Relaxed structures: Mo3RuIrPt

Hydrostatic pressure was applied to Mo3RuIrPt. The atoms and the lattice relaxed at each pressure.

Mo3RuIrPt (Amm2), at 4 GPa, relaxed in r2SCAN (VASP):
{"group": "Amm2", "cell": {"a": 8.912, "b": 2.748, "c": 14.388}, "sites": [["Ir", "2a", 0, 0, 0.892], ["Ir", "2b", 0.5, 0, 0.5517], ["Mo", "4c", 0.2497, 0, 0.445], ["Mo", "4c", 0.25, 0, 0.7796], ["Mo", "4c", 0.2502, 0, 0.1094], ["Pt", "2a", 0, 0, 0.2212], ["Pt", "2b", 0.5, 0, 0.2236], ["Ru", "2a", 0, 0, 0.5522], ["Ru", "2b", 0.5, 0, 0.8911]]}

Mo3RuIrPt (Amm2), at 4 GPa, relaxed in PBEsol (VASP):
{"group": "Amm2", "cell": {"a": 8.854, "b": 2.734, "c": 14.296}, "sites": [["Ir", "2a", 0, 0, 0.8919], ["Ir", "2b", 0.5, 0, 0.5519], ["Mo", "4c", 0.2499, 0, 0.445], ["Mo", "4c", 0.25, 0, 0.7795], ["Mo", "4c", 0.25, 0, 0.1095], ["Pt", "2a", 0, 0, 0.2212], ["Pt", "2b", 0.5, 0, 0.2235], ["Ru", "2a", 0, 0, 0.5525], ["Ru", "2b", 0.5, 0, 0.8909]]}

Mo3RuIrPt (Amm2), at 8 GPa, relaxed in r2SCAN (VASP):
{"group": "Amm2", "cell": {"a": 8.879, "b": 2.737, "c": 14.327}, "sites": [["Ir", "2a", 0, 0, 0.8919], ["Ir", "2b", 0.5, 0, 0.5518], ["Mo", "4c", 0.2498, 0, 0.445], ["Mo", "4c", 0.25, 0, 0.1095], ["Mo", "4c", 0.2501, 0, 0.7796], ["Pt", "2a", 0, 0, 0.2212], ["Pt", "2b", 0.5, 0, 0.2236], ["Ru", "2a", 0, 0, 0.5523], ["Ru", "2b", 0.5, 0, 0.891]]}

Mo3RuIrPt (Amm2), at 8 GPa, relaxed in PBEsol (VASP):
{"group": "Amm2", "cell": {"a": 8.822, "b": 2.723, "c": 14.24}, "sites": [["Ir", "2a", 0, 0, 0.8918], ["Ir", "2b", 0.5, 0, 0.552], ["Mo", "4c", 0.2499, 0, 0.1096], ["Mo", "4c", 0.2499, 0, 0.445], ["Mo", "4c", 0.25, 0, 0.7795], ["Pt", "2a", 0, 0, 0.2212], ["Pt", "2b", 0.5, 0, 0.2235], ["Ru", "2a", 0, 0, 0.5526], ["Ru", "2b", 0.5, 0, 0.8908]]}

Mo3RuIrPt (Amm2), at 12 GPa, relaxed in r2SCAN (VASP):
{"group": "Amm2", "cell": {"a": 8.848, "b": 2.726, "c": 14.269}, "sites": [["Ir", "2a", 0, 0, 0.8918], ["Ir", "2b", 0.5, 0, 0.5519], ["Mo", "4c", 0.2498, 0, 0.445], ["Mo", "4c", 0.25, 0, 0.1096], ["Mo", "4c", 0.2501, 0, 0.7796], ["Pt", "2a", 0, 0, 0.2212], ["Pt", "2b", 0.5, 0, 0.2235], ["Ru", "2a", 0, 0, 0.5524], ["Ru", "2b", 0.5, 0, 0.8909]]}

Mo3RuIrPt (Amm2), at 12 GPa, relaxed in PBEsol (VASP):
{"group": "Amm2", "cell": {"a": 8.792, "b": 2.713, "c": 14.181}, "sites": [["Ir", "2a", 0, 0, 0.8917], ["Ir", "2b", 0.5, 0, 0.5521], ["Mo", "4c", 0.2498, 0, 0.1096], ["Mo", "4c", 0.25, 0, 0.445], ["Mo", "4c", 0.2501, 0, 0.7794], ["Pt", "2a", 0, 0, 0.2212], ["Pt", "2b", 0.5, 0, 0.2234], ["Ru", "2a", 0, 0, 0.5527], ["Ru", "2b", 0.5, 0, 0.8908]]}

Mo3RuIrPt (Amm2), at 16 GPa, relaxed in r2SCAN (VASP):
{"group": "Amm2", "cell": {"a": 8.818, "b": 2.716, "c": 14.215}, "sites": [["Ir", "2a", 0, 0, 0.8917], ["Ir", "2b", 0.5, 0, 0.552], ["Mo", "4c", 0.2498, 0, 0.1096], ["Mo", "4c", 0.2499, 0, 0.445], ["Mo", "4c", 0.2501, 0, 0.7795], ["Pt", "2a", 0, 0, 0.2212], ["Pt", "2b", 0.5, 0, 0.2234], ["Ru", "2a", 0, 0, 0.5525], ["Ru", "2b", 0.5, 0, 0.8908]]}

Mo3RuIrPt (Amm2), at 16 GPa, relaxed in PBEsol (VASP):
{"group": "Amm2", "cell": {"a": 8.763, "b": 2.703, "c": 14.127}, "sites": [["Ir", "2a", 0, 0, 0.8916], ["Ir", "2b", 0.5, 0, 0.5522], ["Mo", "4c", 0.2497, 0, 0.1097], ["Mo", "4c", 0.2501, 0, 0.445], ["Mo", "4c", 0.2501, 0, 0.7794], ["Pt", "2a", 0, 0, 0.2212], ["Pt", "2b", 0.5, 0, 0.2234], ["Ru", "2a", 0, 0, 0.5528], ["Ru", "2b", 0.5, 0, 0.8907]]}
